Relaxed structures: In5PAs4

Films of In5PAs4 with (11-20) faces were cut to different thicknesses. Each has the bulk's composition, and bare surfaces. Indices refer to the conventional cell of the ordered crystal (R3m). On the cubic axes of the simpler crystal in which P and As aren't told apart, (11-20) is of the type {110}. The in-plane lattice was held at the bulk's, and all atoms relaxed.

The (11-20) surface of In5PAs4 (R3m), 4.3 Å film, relaxed in PBEsol (VASP):
20
Lattice="17.6207 0 0 -1.0393 7.339 0 0 0 15.1399" pbc="T T F"
As 14.145 0.545 6.19
As -0.365 3.519 6.189
As 9.99 4.924 6.194
As 2.754 6.493 6.199
P 6.9 2.037 6.368
In 1.922 4.238 7.25
In 16.429 1.267 7.256
In 9.148 2.7 7.292
In 12.277 5.636 7.261
In 5.042 7.17 7.275
In 8.628 6.37 7.847
In 2.441 0.569 7.89
In 12.796 1.967 7.879
In 5.562 3.5 7.865
In 15.91 4.937 7.884
P 6.381 5.706 8.772
As 10.51 1.255 8.946
As 3.273 2.823 8.941
As 13.625 4.215 8.95
As -0.885 7.188 8.951

The (11-20) surface of In5PAs4 (R3m), 6.4 Å film, relaxed in PBEsol (VASP):
30
Lattice="17.6207 0 0 -1.0393 7.339 0 0 0 17.2797" pbc="T T F"
As 13.958 0.756 6.224
As 17.078 3.709 6.222
As 9.763 5.16 6.229
As 2.617 6.656 6.225
P 6.725 2.196 6.36
In 16.442 1.256 6.872
In 9.127 2.715 6.891
In 1.942 4.211 6.868
In 12.251 5.65 6.876
In 5.086 7.149 6.931
In 2.83 0.161 8.64
As 10.497 1.288 8.64
In 13.147 1.603 8.64
As 3.285 2.79 8.64
In 5.924 3.148 8.64
As 13.615 4.23 8.64
In 16.269 4.551 8.64
P 6.359 5.715 8.64
In 8.927 6.013 8.64
As -0.861 7.175 8.64
In 5.086 7.149 10.349
In 16.442 1.256 10.408
In 9.127 2.715 10.388
In 1.942 4.211 10.411
In 12.251 5.65 10.404
P 6.725 2.196 10.919
As 13.958 0.756 11.056
As 17.078 3.709 11.058
As 9.763 5.16 11.05
As 2.617 6.656 11.055

The (11-20) surface of In5PAs4 (R3m), 8.6 Å film, relaxed in PBEsol (VASP):
40
Lattice="17.6207 0 0 -1.0393 7.339 0 0 0 19.4196" pbc="T T F"
As 13.953 0.75 6.181
As -0.512 3.696 6.176
As 9.775 5.136 6.183
As 2.634 6.643 6.187
P 6.729 2.187 6.388
In 16.381 1.315 6.993
In 9.093 2.761 7.038
In 1.912 4.262 7.003
In 12.202 5.703 6.999
In 5.03 7.188 7.092
In 2.715 0.267 8.459
In 13.053 1.704 8.479
In 5.853 3.224 8.548
In 16.182 4.654 8.462
In 8.849 6.102 8.47
As 10.444 1.335 8.741
As 3.239 2.846 8.74
As 13.569 4.289 8.713
P 6.32 5.759 8.725
As -0.933 7.24 8.72
As 14.088 0.62 10.707
P 6.839 2.09 10.694
As -0.414 3.57 10.7
As 9.924 5.004 10.679
As 2.719 6.515 10.679
In 9.368 2.433 10.95
In 12.533 5.373 10.94
In 5.334 6.893 10.871
In 16.702 0.985 10.958
In 2.195 3.936 10.961
In 5.549 3.519 12.328
In 2.431 0.592 12.416
In 12.721 2.034 12.421
In 15.861 4.984 12.427
In 8.573 6.43 12.381
P 6.209 5.856 13.031
As 0.007 0.026 13.243
As 10.295 1.467 13.236
As 3.154 2.973 13.233
As 13.433 4.419 13.238
